Relaxed structures: Sr2RuSnO6

In Sr2RuSnO6, every Ru atom was replaced by Ti, Zr, Nb or Ta. Each began in the structure of Sr2RuSnO6, and the atoms and the lattice relaxed within its symmetry.

Sr2RuSnO6 (P4/mmm), unstable to distortion according to a learned potential, relaxed in LDA (VASP):
{"group": "P4/mmm", "cell": {"a": 5.649, "c": 3.866}, "sites": [["O", "1b", 0, 0, 0.5], ["O", "1d", 0.5, 0.5, 0.5], ["O", "4j", 0.2528, 0.2528, 0], ["Ru", "1c", 0.5, 0.5, 0], ["Sn", "1a", 0, 0, 0], ["Sr", "2e", 0, 0.5, 0.5]]}

Sr2RuSnO6 (P4/mmm), unstable to distortion according to a learned potential, relaxed in PBE (CP2K):
{"group": "P4/mmm", "cell": {"a": 5.808, "c": 3.967}, "sites": [["O", "1b", 0, 0, 0.5], ["O", "1d", 0.5, 0.5, 0.5], ["O", "4j", 0.2529, 0.2529, 0], ["Ru", "1c", 0.5, 0.5, 0], ["Sn", "1a", 0, 0, 0], ["Sr", "2e", 0, 0.5, 0.5]]}

Sr2TiSnO6 (P4/mmm), unstable to distortion according to a learned potential, relaxed in PBE (CP2K):
{"group": "P4/mmm", "cell": {"a": 5.709, "c": 4.059}, "sites": [["O", "1b", 0, 0, 0.5], ["O", "1d", 0.5, 0.5, 0.5], ["O", "4j", 0.257, 0.257, 0], ["Sn", "1a", 0, 0, 0], ["Sr", "2e", 0, 0.5, 0.5], ["Ti", "1c", 0.5, 0.5, 0]]}

Sr2ZrSnO6 (P4/mmm), unstable to distortion according to a learned potential, relaxed in PBE (CP2K):
{"group": "P4/mmm", "cell": {"a": 5.868, "c": 4.184}, "sites": [["O", "1b", 0, 0, 0.5], ["O", "1d", 0.5, 0.5, 0.5], ["O", "4j", 0.2492, 0.2492, 0], ["Sn", "1a", 0, 0, 0], ["Sr", "2e", 0, 0.5, 0.5], ["Zr", "1c", 0.5, 0.5, 0]]}

Sr2NbSnO6 (P4/mmm), unstable to distortion according to a learned potential, relaxed in PBE (CP2K):
{"group": "P4/mmm", "cell": {"a": 5.979, "c": 4.16}, "sites": [["Nb", "1c", 0.5, 0.5, 0], ["O", "1b", 0, 0, 0.5], ["O", "1d", 0.5, 0.5, 0.5], ["O", "4j", 0.2659, 0.2659, 0], ["Sn", "1a", 0, 0, 0], ["Sr", "2e", 0, 0.5, 0.5]]}

Sr2TaSnO6 (P4/mmm), unstable to distortion according to a learned potential, relaxed in LDA (VASP):
{"group": "P4/mmm", "cell": {"a": 5.737, "c": 4.024}, "sites": [["O", "1b", 0, 0, 0.5], ["O", "1d", 0.5, 0.5, 0.5], ["O", "4j", 0.2549, 0.2549, 0], ["Sn", "1a", 0, 0, 0], ["Sr", "2e", 0, 0.5, 0.5], ["Ta", "1c", 0.5, 0.5, 0]]}

Sr2TaSnO6 (P4/mmm), unstable to distortion according to a learned potential, relaxed in PBE (CP2K):
{"group": "P4/mmm", "cell": {"a": 5.989, "c": 4.136}, "sites": [["O", "1b", 0, 0, 0.5], ["O", "1d", 0.5, 0.5, 0.5], ["O", "4j", 0.2689, 0.2689, 0], ["Sn", "1a", 0, 0, 0], ["Sr", "2e", 0, 0.5, 0.5], ["Ta", "1c", 0.5, 0.5, 0]]}

Sr2ZrSnO6 (P4/mmm), held on the lattice of Sr2RuSnO6, relaxed in LDA (VASP):
{"group": "P4/mmm", "cell": {"a": 5.649, "c": 3.866}, "sites": [["O", "1b", 0, 0, 0.5], ["O", "1d", 0.5, 0.5, 0.5], ["O", "4j", 0.2482, 0.2482, 0], ["Sn", "1a", 0, 0, 0], ["Sr", "2e", 0, 0.5, 0.5], ["Zr", "1c", 0.5, 0.5, 0]]}

Sr2ZrSnO6 (P4/mmm), held on the lattice of Sr2RuSnO6, relaxed in PBE (CP2K):
{"group": "P4/mmm", "cell": {"a": 5.808, "c": 3.967}, "sites": [["O", "1b", 0, 0, 0.5], ["O", "1d", 0.5, 0.5, 0.5], ["O", "4j", 0.2488, 0.2488, 0], ["Sn", "1a", 0, 0, 0], ["Sr", "2e", 0, 0.5, 0.5], ["Zr", "1c", 0.5, 0.5, 0]]}
